Computed properties of MgSc2PbO6 (P-6m2)

MgSc2PbO6 was built from ZnIn2SnO6 (P-6m2; itself made from ScGaO3 by substitution) by replacing Sn by Pb, then replacing In by Sc, then replacing Zn by Mg.

Structure relaxed by PBE in a DFT program. Also run on that structure: the hybrid HSEsol. Relaxed separately: the machine-learned potential MACE-MPA-0.

Computing times, on virtual CPUs of a shared Intel Xeon (Granite Rapids) server
Method | k-points | One run
PBE | 11×11×3 | 71 s on 1 CPU
HSEsol | 6×6×2 | 1.9 min on 2 CPUs
MACE-MPA-0 | n/a | under 1 s on 1 CPU
One run is the wall time to compute the 10-atom cell from scratch, at fixed geometry with those k-points, plus any analysis of its bands, orbitals and charges, which differs between methods.

A machine-learned potential finds that this structure, once disturbed, distorts and gains at least 35 meV per atom. Spin-orbit coupling is left out of the properties listed below, though the crystal holds Pb.

Property | Method and value
Band gap (eV) | PBE gives 0.95, HSEsol gives 1.92
Formation energy (eV/atom) | PBE gives −2.349, MACE-MPA-0 gives −2.496
Volume per atom (Å³) | PBE gives 12.87, MACE-MPA-0 gives 12.88
Harmonic-mean electron mass (m_e) | PBE gives 0.602

In PBE the gap is nearly direct; the valence edge is mainly O p.

At 0 K, MACE-MPA-0 finds it unstable against strain.

The crystal is hexagonal (P-6m2). Its primitive cell in JSON:
{"lattice_angstrom": [[3.6, 0.0, 0.0], [-1.8, 3.1177, 0.0], [0.0, 0.0, 11.4661]], "species": ["O", "O", "O", "O", "O", "O", "Mg", "Sc", "Sc", "Pb"], "fractional": [[0.6667, 0.3333, 0.328], [0.0, 0.0, 0.5], [0.6667, 0.3333, 0.672], [0.0, 0.0, 0.0], [0.3333, 0.6667, 0.8184], [0.3333, 0.6667, 0.1816], [0.6667, 0.3333, 0.5], [0.0, 0.0, 0.2875], [0.0, 0.0, 0.7125], [0.3333, 0.6667, 0.0]]}